Tetragonal Mn3AuN from first principles

The starting structure is a calculated one from the Materials Cloud three-dimensional crystals database, as copied in the data set Massive Atomic Diversity.

How was it computed?
We optimised the atoms and lattice with plane-wave r2SCAN in VASP, keeping the symmetry. For comparison we relaxed it with PBEsol (VASP).

Computing times, on virtual CPUs of a shared Intel Xeon server
Method | k-points | One run
r2SCAN (VASP) | 8×8×4 | not given
PBEsol (VASP) | 8×8×4 | not given
OFR2 (VASP) | 8×8×4 | not given
SCAN (VASP) | 8×8×4 | not given
HSE06 (VASP) | 5×5×3 | not given
PBEsol+DMFT (w2dynamics) | 10×10×10 | 7.9 min on 8 CPUs
One run is the wall time to compute the 10-atom cell from scratch, at fixed geometry with those k-points, plus any analysis of its bands, orbitals and charges, which differs between methods. DMFT's k-points and times are for primitive cells, which can have fewer atoms, and one run covers its bands and all the iterations of its loop.

r2SCAN tends to overstate a metal's moments. The formation energy's elemental references include antiferromagnetic fcc Mn. Optical values are for the mean permittivity over polarisations, from direct transitions, broadened by 0.1 eV or more, and lack excitons, local fields and phonons. They have a k-mesh of their own (12×12×6), which can leave them a few per cent off. Free electrons have Gaussian fillings of 0.2 eV here, and an assumed damping of 0.1 eV. In tests on known metals, the reflectance of orange or red light was typically 5 points off, but up to 30 in coloured ones such as copper and gold. Where d or f shells are partly filled, semilocal DFT can put their empty levels several eV too low, or make an insulator a metal, and the spectrum is then far off. Bulk Mn3AuN was computed with one antiparallel order, which can lower its symmetry. At its relaxed geometry under PBEsol, the parallel order ends about 125 meV per magnetic atom higher, and no other order was tried. That test may not hold for r2SCAN, which finds much larger moments.

Where are the atoms?
The crystal is tetragonal (P-4m2). Its 10-atom cell in extended XYZ format, in Å:
10
Lattice="-2.8809 0 2.8809 -2.8809 0 -2.8809 0 -7.9306 0" pbc="T T T"
N -2.881 -1.983 0
N -2.881 -5.948 0
Mn -1.44 -2.041 -1.44
Mn -1.44 -1.924 1.44
Mn -2.881 0 0
Mn -1.44 -6.007 -1.44
Mn -1.44 -5.889 1.44
Mn -2.881 -3.965 0
Au 0 0 0
Au 0 -3.965 0

What does the calculation predict?
Method | Formation energy (eV/atom) | Volume per atom (Å³) | Reflectance at 589 nm (%) | Refractive index at 589 nm
r2SCAN | −0.543 | 13.16 | 46.5 | 2.63
PBEsol | −0.309 | 11.67 | 54.4 | 3.46

It has no band gap in r2SCAN, and the states at the Fermi level are mainly Mn d. In GPAW, PBEsol gives a formation energy of −0.238 eV/atom (while in VASP it gives −0.309 eV/atom). Dynamical mean-field theory (PBEsol+DMFT in w2dynamics; U = 6.8 eV and J = 0.76 eV on Mn d; a static U of 6 eV on N p) describes the paramagnet at 600 K. Such results depend on U and J, and some true Mott insulators stay metals. The paramagnet is a bad metal, in which d electrons of Mn scatter too strongly to form quasiparticles, so it has no mass enhancement. It has unscreened d moments of up to 3.6 μB.

What has been measured?
A sample of this composition has been made, with a cell that fits Pm-3m (quoted by Takenaka et al., 2014).

What is known of its stability?
At 0 K, the machine-learned potential MACE-MPA-0 finds no imaginary vibration in a supercell of 40 atoms.